Relaxed structures: FePt3Ga

Films of FePt3Ga with (010) faces were cut to different thicknesses. Each has the bulk's composition, and bare surfaces. Indices refer to the conventional cell of the ordered crystal (C2/c). The in-plane lattice was held at the bulk's, and all atoms relaxed.

The (010) surface of FePt3Ga (C2/c), 7.2 Å film, spin-polarized, relaxed in r2SCAN:
10
Lattice="4.4907 0.0646 0 -1.0567 4.3651 0 0 0 18.6215" pbc="T T F"
Pt 1.123 0.016 6.528
Pt 2.84 2.231 6.528
Ga 0.594 2.199 7.723
Fe 3.368 0.048 7.792
Pt 1.123 0.016 9.311
Pt 2.84 2.231 9.311
Fe 0.594 2.199 10.83
Ga 3.368 0.048 10.898
Pt 1.123 0.016 12.094
Pt 2.84 2.231 12.094

The (010) surface of FePt3Ga (C2/c), 7.2 Å film, spin-polarized, relaxed in PBEsol:
10
Lattice="4.5099 0 0 -1.124 4.3662 0 0 0 18.6215" pbc="T T F"
Pt 1.127 0 6.593
Pt 2.82 2.183 6.593
Fe 3.382 0 7.83
Ga 0.565 2.183 7.771
Pt 1.127 0 9.311
Pt 2.82 2.183 9.311
Fe 0.565 2.183 10.791
Ga 3.382 0 10.85
Pt 1.127 0 12.028
Pt 2.82 2.183 12.029

The (010) surface of FePt3Ga (C2/c), 14.5 Å film, spin-polarized, relaxed in r2SCAN:
20
Lattice="4.4912 0.0647 0 -1.0567 4.3646 0 0 0 25.8648" pbc="T T F"
Pt 1.123 0.016 6.429
Pt 2.84 2.231 6.432
Ga 0.594 2.198 7.628
Fe 3.368 0.049 7.685
Pt 1.123 0.016 9.228
Pt 2.84 2.231 9.245
Ga 3.368 0.049 10.742
Fe 0.594 2.198 10.743
Pt 1.123 0.016 12.025
Pt 2.84 2.231 12.066
Pt 3.368 0.049 13.839
Pt 0.594 2.198 13.798
Ga 1.123 0.016 15.123
Fe 2.84 2.231 15.122
Pt 3.368 0.049 16.637
Pt 0.594 2.198 16.62
Fe 1.123 0.016 18.18
Ga 2.84 2.231 18.237
Pt 3.368 0.049 19.435
Pt 0.594 2.198 19.433

The (010) surface of FePt3Ga (C2/c), 14.5 Å film, spin-polarized, relaxed in PBEsol:
20
Lattice="4.5099 0 0 -1.124 4.3662 0 0 0 25.8648" pbc="T T F"
Pt 1.127 0 6.581
Pt 2.82 2.183 6.589
Fe 3.382 0 7.805
Ga 0.565 2.183 7.775
Pt 1.127 0 9.31
Pt 2.82 2.183 9.344
Ga 3.382 0 10.775
Fe 0.565 2.183 10.813
Pt 1.127 0 12.056
Pt 2.82 2.183 12.123
Pt 0.565 2.183 13.742
Pt 3.382 0 13.809
Ga 1.127 0 15.09
Fe 2.82 2.183 15.052
Pt 0.565 2.183 16.521
Pt 3.382 0 16.554
Fe 1.127 0 18.06
Ga 2.82 2.183 18.09
Pt 3.382 0 19.284
Pt 0.565 2.183 19.276

The (010) surface of FePt3Ga (C2/c), 21.7 Å film, spin-polarized, relaxed in r2SCAN:
30
Lattice="4.4912 0.0647 0 -1.0567 4.3646 0 0 0 33.1081" pbc="T T F"
Pt 1.123 0.016 6.343
Pt 2.84 2.231 6.346
Ga 0.594 2.198 7.542
Fe 3.368 0.049 7.599
Pt 1.123 0.016 9.142
Pt 2.84 2.231 9.159
Ga 3.368 0.049 10.655
Fe 0.594 2.198 10.653
Pt 1.123 0.016 11.934
Pt 2.84 2.231 11.979
Pt 0.594 2.198 13.717
Pt 3.368 0.049 13.758
Ga 1.123 0.016 15.044
Fe 2.84 2.231 15.017
Pt 0.594 2.198 16.542
Pt 3.368 0.049 16.566
Fe 1.123 0.016 18.091
Ga 2.84 2.231 18.064
Pt 3.368 0.049 19.391
Pt 0.594 2.198 19.35
Pt 1.123 0.016 21.13
Pt 2.84 2.231 21.174
Fe 3.368 0.049 22.455
Ga 0.594 2.198 22.453
Pt 1.123 0.016 23.949
Pt 2.84 2.231 23.966
Fe 0.594 2.198 25.509
Ga 3.368 0.049 25.566
Pt 1.123 0.016 26.762
Pt 2.84 2.231 26.765

The (010) surface of FePt3Ga (C2/c), 21.7 Å film, spin-polarized, relaxed in PBEsol:
30
Lattice="4.5099 0 0 -1.124 4.3662 0 0 0 33.1081" pbc="T T F"
Pt 1.127 0 6.583
Pt 2.82 2.183 6.591
Fe 3.382 0 7.805
Ga 0.565 2.183 7.778
Pt 1.127 0 9.312
Pt 2.82 2.183 9.346
Ga 3.382 0 10.774
Fe 0.565 2.183 10.812
Pt 1.127 0 12.054
Pt 2.82 2.183 12.126
Pt 0.565 2.183 13.745
Pt 3.382 0 13.811
Fe 2.82 2.183 15.034
Ga 1.127 0 15.1
Pt 0.565 2.183 16.53
Pt 3.382 0 16.578
Ga 2.82 2.183 18.008
Fe 1.127 0 18.074
Pt 0.565 2.183 19.297
Pt 3.382 0 19.363
Pt 1.127 0 20.982
Pt 2.82 2.183 21.054
Fe 3.382 0 22.297
Ga 0.565 2.183 22.334
Pt 1.127 0 23.762
Pt 2.82 2.183 23.796
Ga 3.382 0 25.33
Fe 0.565 2.183 25.303
Pt 1.127 0 26.517
Pt 2.82 2.183 26.525
